Relaxed structures: KAg3ZrSe2S2

Biaxial strain was applied to KAg3ZrSe2S2 in the (001) plane. Positive strain is tensile. Indices refer to the conventional cell of the ordered crystal (Cmm2). The atoms and the rest of the lattice relaxed, so that the only stress is the imposed one.

KAg3ZrSe2S2 (Cmm2), relaxed in HSE06 (VASP):
{"group": "Cmm2", "cell": {"a": 8.691, "b": 9.396, "c": 6.373}, "sites": [["Ag", "2b", 0, 0.5, 0.9885], ["Ag", "4c", 0.25, 0.25, 0.492], ["K", "2a", 0, 0, 0.0716], ["S", "4e", 0, 0.2931, 0.269], ["Se", "4d", 0.2409, 0.5, 0.7144], ["Zr", "2b", 0, 0.5, 0.4891]]}

KAg3ZrSe2S2 (Cmm2), +1% biaxial strain in the (001) plane, relaxed in HSE06 (VASP):
{"group": "Cmm2", "cell": {"a": 8.777, "b": 9.488, "c": 6.326}, "sites": [["Ag", "2b", 0, 0.5, 0.0114], ["Ag", "4c", 0.25, 0.25, 0.5084], ["K", "2a", 0, 0, 0.9268], ["S", "4e", 0, 0.2939, 0.731], ["Se", "4d", 0.2395, 0.5, 0.2859], ["Zr", "2b", 0, 0.5, 0.5112]]}

KAg3ZrSe2S2 (Cmm2), +1% biaxial strain in the (001) plane, relaxed in PBEsol (GPAW):
{"group": "Cmm2", "cell": {"a": 8.289, "b": 9.516, "c": 6.122}, "sites": [["Ag", "2b", 0, 0.5, 0.0186], ["Ag", "4c", 0.25, 0.25, 0.5085], ["K", "2a", 0, 0, 0.883], ["S", "4e", 0, 0.2959, 0.7452], ["Se", "4d", 0.2445, 0, 0.2873], ["Zr", "2b", 0, 0.5, 0.5161]]}

KAg3ZrSe2S2 (Cmm2), +1% biaxial strain in the (001) plane, relaxed in r2SCAN (VASP):
{"group": "Cmm2", "cell": {"a": 8.467, "b": 9.654, "c": 6.225}, "sites": [["Ag", "2b", 0, 0.5, 0.0187], ["Ag", "4c", 0.25, 0.25, 0.5067], ["K", "2a", 0, 0, 0.8905], ["S", "4e", 0, 0.2972, 0.7415], ["Se", "4d", 0.2487, 0, 0.2892], ["Zr", "2b", 0, 0.5, 0.5161]]}

KAg3ZrSe2S2 (Cmm2), +2% biaxial strain in the (001) plane, relaxed in HSE06 (VASP):
{"group": "Cmm2", "cell": {"a": 8.864, "b": 9.582, "c": 6.283}, "sites": [["Ag", "2b", 0, 0.5, 0.0113], ["Ag", "4c", 0.25, 0.25, 0.5088], ["K", "2a", 0, 0, 0.9254], ["S", "4e", 0, 0.2946, 0.7308], ["Se", "4d", 0.2382, 0.5, 0.2862], ["Zr", "2b", 0, 0.5, 0.5116]]}

KAg3ZrSe2S2 (Cmm2), +2% biaxial strain in the (001) plane, relaxed in PBEsol (GPAW):
{"group": "Cmm2", "cell": {"a": 8.371, "b": 9.61, "c": 6.079}, "sites": [["Ag", "2b", 0, 0.5, 0.9817], ["Ag", "4c", 0.25, 0.25, 0.4901], ["K", "2a", 0, 0, 0.1197], ["S", "4e", 0, 0.2964, 0.2551], ["Se", "4d", 0.2461, 0, 0.7123], ["Zr", "2b", 0, 0.5, 0.4836]]}

KAg3ZrSe2S2 (Cmm2), +2% biaxial strain in the (001) plane, relaxed in r2SCAN (VASP):
{"group": "Cmm2", "cell": {"a": 8.551, "b": 9.75, "c": 6.18}, "sites": [["Ag", "2b", 0, 0.5, 0.0185], ["Ag", "4c", 0.25, 0.25, 0.508], ["K", "2a", 0, 0, 0.8876], ["S", "4e", 0, 0.2978, 0.7412], ["Se", "4d", 0.2499, 0.5, 0.2896], ["Zr", "2b", 0, 0.5, 0.5164]]}

KAg3ZrSe2S2 (Cmm2), +3% biaxial strain in the (001) plane, relaxed in HSE06 (VASP):
{"group": "Cmm2", "cell": {"a": 8.951, "b": 9.676, "c": 6.244}, "sites": [["Ag", "2b", 0, 0.5, 0.9887], ["Ag", "4c", 0.25, 0.25, 0.4908], ["K", "2a", 0, 0, 0.0759], ["S", "4e", 0, 0.2955, 0.2694], ["Se", "4d", 0.2367, 0.5, 0.7134], ["Zr", "2b", 0, 0.5, 0.4881]]}

KAg3ZrSe2S2 (Cmm2), +3% biaxial strain in the (001) plane, relaxed in PBEsol (GPAW):
{"group": "Cmm2", "cell": {"a": 8.453, "b": 9.704, "c": 6.039}, "sites": [["Ag", "2b", 0, 0.5, 0.982], ["Ag", "4c", 0.25, 0.25, 0.4886], ["K", "2a", 0, 0, 0.1224], ["S", "4e", 0, 0.2969, 0.2555], ["Se", "4d", 0.2477, 0, 0.712], ["Zr", "2b", 0, 0.5, 0.4833]]}

KAg3ZrSe2S2 (Cmm2), +3% biaxial strain in the (001) plane, relaxed in r2SCAN (VASP):
{"group": "Cmm2", "cell": {"a": 8.635, "b": 9.846, "c": 6.139}, "sites": [["Ag", "2b", 0, 0.5, 0.0182], ["Ag", "4c", 0.25, 0.25, 0.5093], ["K", "2a", 0, 0, 0.8852], ["S", "4e", 0, 0.2984, 0.7408], ["Se", "4d", 0.2484, 0.5, 0.2899], ["Zr", "2b", 0, 0.5, 0.5166]]}

KAg3ZrSe2S2 (Cmm2), +3% biaxial strain in the (001) plane, other dimensions held, relaxed in HSE06 (VASP):
{"group": "Cmm2", "cell": {"a": 8.951, "b": 9.676, "c": 6.375}, "sites": [["Ag", "2b", 0, 0.5, 0.9896], ["Ag", "4c", 0.25, 0.25, 0.4912], ["K", "2a", 0, 0, 0.0702], ["S", "4e", 0, 0.2961, 0.2723], ["Se", "4d", 0.2353, 0.5, 0.7123], ["Zr", "2b", 0, 0.5, 0.4885]]}

KAg3ZrSe2S2 (Cmm2), +3% biaxial strain in the (001) plane, other dimensions held, relaxed in PBEsol (GPAW):
{"group": "Cmm2", "cell": {"a": 8.453, "b": 9.704, "c": 6.169}, "sites": [["Ag", "2b", 0, 0.5, 0.9835], ["Ag", "4c", 0.25, 0.25, 0.4887], ["K", "2a", 0, 0, 0.1137], ["S", "4e", 0, 0.2975, 0.2591], ["Se", "4d", 0.2495, 0, 0.7115], ["Zr", "2b", 0, 0.5, 0.4843]]}

KAg3ZrSe2S2 (Cmm2), +3% biaxial strain in the (001) plane, other dimensions held, relaxed in r2SCAN (VASP):
{"group": "Cmm2", "cell": {"a": 8.635, "b": 9.846, "c": 6.274}, "sites": [["Ag", "2b", 0, 0.5, 0.0167], ["Ag", "4c", 0.25, 0.25, 0.5092], ["K", "2a", 0, 0, 0.8941], ["S", "4e", 0, 0.299, 0.7372], ["Se", "4d", 0.2465, 0.5, 0.2903], ["Zr", "2b", 0, 0.5, 0.5156]]}
